Relaxed structures: HfZr2S5Se

In HfZr2S5Se, every Zr atom was replaced by Ti or Pt. Each began in the structure of HfZr2S5Se, and the atoms and the lattice relaxed within its symmetry.

HfZr2S5Se (P3m1), relaxed in r2SCAN+D3(BJ) (our DFT code):
{"group": "P3m1", "cell": {"a": 3.676, "c": 17.743}, "sites": [["Hf", "1b", "1/3", "2/3", 0.3301], ["S", "1a", 0, 0, 0.2503], ["S", "1a", 0, 0, 0.9198], ["S", "1c", "2/3", "1/3", 0.0819], ["S", "1c", "2/3", "1/3", 0.4099], ["S", "1c", "2/3", "1/3", 0.7529], ["Se", "1a", 0, 0, 0.581], ["Zr", "1b", "1/3", "2/3", 0.0009], ["Zr", "1b", "1/3", "2/3", 0.6733]]}

HfZr2S5Se (P3m1), relaxed in rVV10 (our DFT code):
{"group": "P3m1", "cell": {"a": 3.71, "c": 17.703}, "sites": [["Hf", "1b", "1/3", "2/3", 0.3298], ["S", "1a", 0, 0, 0.2488], ["S", "1a", 0, 0, 0.9188], ["S", "1c", "2/3", "1/3", 0.0833], ["S", "1c", "2/3", "1/3", 0.411], ["S", "1c", "2/3", "1/3", 0.7542], ["Se", "1a", 0, 0, 0.5792], ["Zr", "1b", "1/3", "2/3", 0.0011], ["Zr", "1b", "1/3", "2/3", 0.6737]]}

HfZr2S5Se (P3m1), relaxed in LDA (GPAW):
{"group": "P3m1", "cell": {"a": 3.595, "c": 17.108}, "sites": [["Hf", "1b", "1/3", "2/3", 0.3303], ["S", "1a", 0, 0, 0.2468], ["S", "1a", 0, 0, 0.9163], ["S", "1c", "2/3", "1/3", 0.0855], ["S", "1c", "2/3", "1/3", 0.4139], ["S", "1c", "2/3", "1/3", 0.7561], ["Se", "1a", 0, 0, 0.5769], ["Zr", "1b", "1/3", "2/3", 0.0009], ["Zr", "1b", "1/3", "2/3", 0.6732]]}

HfZr2S5Se (P3m1), relaxed in HSE06+D3(BJ) (VASP):
{"group": "P3m1", "cell": {"a": 3.622, "c": 17.089}, "sites": [["Hf", "1b", "1/3", "2/3", 0.3302], ["S", "1a", 0, 0, 0.2472], ["S", "1a", 0, 0, 0.9164], ["S", "1c", "2/3", "1/3", 0.0854], ["S", "1c", "2/3", "1/3", 0.4133], ["S", "1c", "2/3", "1/3", 0.7562], ["Se", "1a", 0, 0, 0.5772], ["Zr", "1b", "1/3", "2/3", 0.0009], ["Zr", "1b", "1/3", "2/3", 0.6731]]}

HfZr2S5Se (P3m1), relaxed in rev-vdW-DF2 (CP2K):
{"group": "P3m1", "cell": {"a": 3.664, "c": 17.615}, "sites": [["Hf", "1b", "1/3", "2/3", 0.3295], ["S", "1a", 0, 0, 0.2482], ["S", "1a", 0, 0, 0.918], ["S", "1c", "2/3", "1/3", 0.0846], ["S", "1c", "2/3", "1/3", 0.4108], ["S", "1c", "2/3", "1/3", 0.7554], ["Se", "1a", 0, 0, 0.5785], ["Zr", "1b", "1/3", "2/3", 0.0013], ["Zr", "1b", "1/3", "2/3", 0.6738]]}

HfTi2S5Se (P3m1), relaxed in r2SCAN+D3(BJ) (our DFT code):
{"group": "P3m1", "cell": {"a": 3.507, "c": 17.467}, "sites": [["Hf", "1b", "1/3", "2/3", 0.3291], ["S", "1a", 0, 0, 0.2439], ["S", "1a", 0, 0, 0.9194], ["S", "1c", "2/3", "1/3", 0.0755], ["S", "1c", "2/3", "1/3", 0.4144], ["S", "1c", "2/3", "1/3", 0.7535], ["Se", "1a", 0, 0, 0.588], ["Ti", "1b", "1/3", "2/3", 0.6784], ["Ti", "1b", "1/3", "2/3", 0.9976]]}

HfTi2S5Se (P3m1), relaxed in rVV10 (our DFT code):
{"group": "P3m1", "cell": {"a": 3.545, "c": 17.514}, "sites": [["Hf", "1b", "1/3", "2/3", 0.3287], ["S", "1a", 0, 0, 0.2426], ["S", "1a", 0, 0, 0.919], ["S", "1c", "2/3", "1/3", 0.0767], ["S", "1c", "2/3", "1/3", 0.4151], ["S", "1c", "2/3", "1/3", 0.7543], ["Se", "1a", 0, 0, 0.5864], ["Ti", "1b", "1/3", "2/3", 0.6791], ["Ti", "1b", "1/3", "2/3", 0.998]]}

HfTi2S5Se (P3m1), relaxed in LDA (GPAW):
{"group": "P3m1", "cell": {"a": 3.425, "c": 16.702}, "sites": [["Hf", "1b", "1/3", "2/3", 0.3293], ["S", "1a", 0, 0, 0.239], ["S", "1a", 0, 0, 0.9152], ["S", "1c", "2/3", "1/3", 0.0801], ["S", "1c", "2/3", "1/3", 0.4198], ["S", "1c", "2/3", "1/3", 0.7577], ["Se", "1a", 0, 0, 0.5831], ["Ti", "1b", "1/3", "2/3", 0.6781], ["Ti", "1b", "1/3", "2/3", 0.9978]]}

HfTi2S5Se (P3m1), relaxed in HSE06+D3(BJ) (VASP):
{"group": "P3m1", "cell": {"a": 3.453, "c": 16.798}, "sites": [["Hf", "1b", "1/3", "2/3", 0.3298], ["S", "1a", 0, 0, 0.2408], ["S", "1a", 0, 0, 0.9165], ["S", "1c", "2/3", "1/3", 0.0788], ["S", "1c", "2/3", "1/3", 0.4188], ["S", "1c", "2/3", "1/3", 0.7561], ["Se", "1a", 0, 0, 0.5842], ["Ti", "1b", "1/3", "2/3", 0.6772], ["Ti", "1b", "1/3", "2/3", 0.9977]]}

HfTi2S5Se (P3m1), relaxed in rev-vdW-DF2 (CP2K):
{"group": "P3m1", "cell": {"a": 3.498, "c": 17.411}, "sites": [["Hf", "1b", "1/3", "2/3", 0.3286], ["S", "1a", 0, 0, 0.2423], ["S", "1a", 0, 0, 0.9184], ["S", "1c", "2/3", "1/3", 0.0776], ["S", "1c", "2/3", "1/3", 0.4152], ["S", "1c", "2/3", "1/3", 0.7552], ["Se", "1a", 0, 0, 0.5858], ["Ti", "1b", "1/3", "2/3", 0.6789], ["Ti", "1b", "1/3", "2/3", 0.9981]]}

HfPt2S5Se (P3m1), relaxed in rVV10 (our DFT code):
{"group": "P3m1", "cell": {"a": 3.661, "c": 16.227}, "sites": [["Hf", "1b", "1/3", "2/3", 0.3282], ["Pt", "1b", "1/3", "2/3", 0.6851], ["Pt", "1b", "1/3", "2/3", 0.9893], ["S", "1a", 0, 0, 0.2386], ["S", "1a", 0, 0, 0.9143], ["S", "1c", "2/3", "1/3", 0.065], ["S", "1c", "2/3", "1/3", 0.4187], ["S", "1c", "2/3", "1/3", 0.7613], ["Se", "1a", 0, 0, 0.5995]]}

HfPt2S5Se (P3m1), relaxed in LDA (GPAW):
{"group": "P3m1", "cell": {"a": 3.568, "c": 15.206}, "sites": [["Hf", "1b", "1/3", "2/3", 0.3285], ["Pt", "1b", "1/3", "2/3", 0.6902], ["Pt", "1b", "1/3", "2/3", 0.9842], ["S", "1a", 0, 0, 0.2335], ["S", "1a", 0, 0, 0.9073], ["S", "1c", "2/3", "1/3", 0.0623], ["S", "1c", "2/3", "1/3", 0.4243], ["S", "1c", "2/3", "1/3", 0.7681], ["Se", "1a", 0, 0, 0.6016]]}

HfPt2S5Se (P3m1), relaxed in HSE06+D3(BJ) (VASP):
{"group": "P3m1", "cell": {"a": 3.561, "c": 15.433}, "sites": [["Hf", "1b", "1/3", "2/3", 0.3286], ["Pt", "1b", "1/3", "2/3", 0.6881], ["Pt", "1b", "1/3", "2/3", 0.986], ["S", "1a", 0, 0, 0.2351], ["S", "1a", 0, 0, 0.9098], ["S", "1c", "2/3", "1/3", 0.063], ["S", "1c", "2/3", "1/3", 0.4228], ["S", "1c", "2/3", "1/3", 0.7654], ["Se", "1a", 0, 0, 0.6011]]}

HfPt2S5Se (P3m1), relaxed in rev-vdW-DF2 (CP2K):
{"group": "P3m1", "cell": {"a": 3.617, "c": 16.163}, "sites": [["Hf", "1b", "1/3", "2/3", 0.3276], ["Pt", "1b", "1/3", "2/3", 0.6865], ["Pt", "1b", "1/3", "2/3", 0.9888], ["S", "1a", 0, 0, 0.2378], ["S", "1a", 0, 0, 0.9137], ["S", "1c", "2/3", "1/3", 0.0648], ["S", "1c", "2/3", "1/3", 0.4181], ["S", "1c", "2/3", "1/3", 0.7625], ["Se", "1a", 0, 0, 0.6002]]}

HfTi2S5Se (P3m1), held on the lattice of HfZr2S5Se, relaxed in r2SCAN+D3(BJ) (our DFT code):
{"group": "P3m1", "cell": {"a": 3.677, "c": 17.737}, "sites": [["Hf", "1b", "1/3", "2/3", 0.3291], ["S", "1a", 0, 0, 0.2491], ["S", "1a", 0, 0, 0.9239], ["S", "1c", "2/3", "1/3", 0.0698], ["S", "1c", "2/3", "1/3", 0.4092], ["S", "1c", "2/3", "1/3", 0.7491], ["Se", "1a", 0, 0, 0.5935], ["Ti", "1b", "1/3", "2/3", 0.6793], ["Ti", "1b", "1/3", "2/3", 0.9969]]}

HfTi2S5Se (P3m1), held on the lattice of HfZr2S5Se, relaxed in rVV10 (our DFT code):
{"group": "P3m1", "cell": {"a": 3.712, "c": 17.693}, "sites": [["Hf", "1b", "1/3", "2/3", 0.3288], ["S", "1a", 0, 0, 0.2475], ["S", "1a", 0, 0, 0.9233], ["S", "1c", "2/3", "1/3", 0.0717], ["S", "1c", "2/3", "1/3", 0.4104], ["S", "1c", "2/3", "1/3", 0.7498], ["Se", "1a", 0, 0, 0.591], ["Ti", "1b", "1/3", "2/3", 0.6798], ["Ti", "1b", "1/3", "2/3", 0.9977]]}

HfTi2S5Se (P3m1), held on the lattice of HfZr2S5Se, relaxed in LDA (GPAW):
{"group": "P3m1", "cell": {"a": 3.597, "c": 17.098}, "sites": [["Hf", "1b", "1/3", "2/3", 0.3293], ["S", "1a", 0, 0, 0.2456], ["S", "1a", 0, 0, 0.9206], ["S", "1c", "2/3", "1/3", 0.073], ["S", "1c", "2/3", "1/3", 0.4132], ["S", "1c", "2/3", "1/3", 0.752], ["Se", "1a", 0, 0, 0.5896], ["Ti", "1b", "1/3", "2/3", 0.6796], ["Ti", "1b", "1/3", "2/3", 0.9971]]}

HfTi2S5Se (P3m1), held on the lattice of HfZr2S5Se, relaxed in HSE06+D3(BJ) (VASP):
{"group": "P3m1", "cell": {"a": 3.623, "c": 17.098}, "sites": [["Hf", "1b", "1/3", "2/3", 0.3299], ["S", "1a", 0, 0, 0.2465], ["S", "1a", 0, 0, 0.9213], ["S", "1c", "2/3", "1/3", 0.0734], ["S", "1c", "2/3", "1/3", 0.4135], ["S", "1c", "2/3", "1/3", 0.751], ["Se", "1a", 0, 0, 0.5893], ["Ti", "1b", "1/3", "2/3", 0.6778], ["Ti", "1b", "1/3", "2/3", 0.9974]]}

HfTi2S5Se (P3m1), held on the lattice of HfZr2S5Se, relaxed in rev-vdW-DF2 (CP2K):
{"group": "P3m1", "cell": {"a": 3.666, "c": 17.607}, "sites": [["Hf", "1b", "1/3", "2/3", 0.3285], ["S", "1a", 0, 0, 0.2469], ["S", "1a", 0, 0, 0.9227], ["S", "1c", "2/3", "1/3", 0.0726], ["S", "1c", "2/3", "1/3", 0.4102], ["S", "1c", "2/3", "1/3", 0.7508], ["Se", "1a", 0, 0, 0.5906], ["Ti", "1b", "1/3", "2/3", 0.6798], ["Ti", "1b", "1/3", "2/3", 0.9979]]}
